Na2Y2Sn3Sb5 (Cm)

Na2Y2Sn3Sb5 was modelled from NaYSb4 (Pm; itself made from CaSb2 by substitution) by replacing 37.5% of the Sb by Sn in an ordered pattern.

Method
Structure relaxed by PBEsol in the program VASP. Also run on that structure: r2SCAN (VASP). Relaxed separately: the machine-learned potential PET-MAD-S 1.6.

Computing times, on virtual CPUs of a shared server
Method | k-points | One run
PBEsol (VASP) | 6×6×4 | 3.6 min on 4 CPUs
r2SCAN (VASP) | 6×6×4 | 8.3 min on 6 CPUs
PET-MAD-S 1.6 | n/a | under 1 s on 1 CPU
One run is the wall time to compute the 12-atom cell from scratch, at fixed geometry with those k-points, plus any analysis of its bands, orbitals and charges, which differs between methods.

The density of states is a broadened average over interpolated bands, and can be 20% or more from the value at the Fermi level itself. In a related crystal, the density of states within 0.4 eV of E_F still moved on a denser k-mesh.

Structure
Monoclinic, Cm (No. 8), with a = 9.040 Å, b = 8.535 Å, c = 8.483 Å, β = 107.2°
Na 4b (0.052, 0.253, 0.688)
Y 2a (0.929, 0, 0.298), 2a (0.464, 0, 0.288)
Sn 2a (0.614, 0, 0.994), 2a (0.125, 0, 0.010), 2a (0.296, 0, 0.682)
Sb 4b (0.372, 0.259, 0.994), 2a (0.784, 0, 0.608), 4b (0.220, 0.227, 0.378)

Properties
Property | Method and value
Formation energy (eV/atom) | PBEsol gives −0.451, PET-MAD-S 1.6 gives −0.482
Volume per atom (Å³) | PBEsol gives 26.05, PET-MAD-S 1.6 gives 27.97
Bulk modulus (GPa) | PET-MAD-S 1.6 gives 29
Density of states within 0.4 eV of E_F (states/eV per atom) | PBEsol gives 0.39, r2SCAN gives 0.35

It has no band gap in PBEsol, and the states at the Fermi level are mainly Sb p, Sn p and Y d.

Stability
At 0 K, PET-MAD-S 1.6 finds no imaginary vibration in a supercell of 48 atoms. Its PBEsol energy of mixing from NaYSb4 and NaYSn4 in the Amm2 structure is −11 meV/atom.